Computed properties of In2B5AlN8 (P3m1)

In2B5AlN8 was derived from In2Ga5AlN8 (P3m1; itself made from GaN by substitution) by replacing Ga by B.

Method
Structure relaxed by PBE in the program VASP. Relaxed separately: the machine-learned potential PET-MAD-S 1.6.

Computing times, on virtual CPUs of a shared server
Method | k-points | One run
PBE (VASP) | 11×11×2 | 5.3 min on 2 CPUs
PET-MAD-S 1.6 | n/a | under 1 s on 1 CPU
One run is the wall time to compute the 16-atom cell from scratch, at fixed geometry with those k-points, plus any analysis of its bands, orbitals and charges, which differs between methods.

The density of states is a broadened average over interpolated bands, and can be 20% or more from the value at the Fermi level itself.

Structure
The crystal is trigonal (P3m1). Its primitive cell in fractional coordinates:
a, b, c = 2.863, 2.863, 19.673 Å; α, β, γ = 90°, 90°, 120°
N 0 0 0.186
N 0.6667 0.3333 0.0548
N 0 0 0.4606
N 0.6667 0.3333 0.3592
N 0 0 0.7377
N 0.6667 0.3333 0.6334
N 0 0 0.9498
N 0.6667 0.3333 0.8438
Al 0 0 0.0932
B 0 0 0.3855
B 0 0 0.6591
B 0.6667 0.3333 0.7658
B 0 0 0.8719
B 0.6667 0.3333 0.9783
In 0.6667 0.3333 0.2488
In 0.6667 0.3333 0.5221

Properties
Property | PBE | PET-MAD-S 1.6
Formation energy (eV/atom) | −0.270 | −0.422
Volume per atom (Å³) | 8.73 | 8.63
Bulk modulus (GPa) | n/a | 240
Density of states within 0.4 eV of E_F (states/eV per atom) | 0.07 | n/a

It has no band gap in PBE, and the states at the Fermi level are mainly N p.

Stability
At 0 K, PET-MAD-S 1.6 finds no imaginary vibration in a supercell of 64 atoms.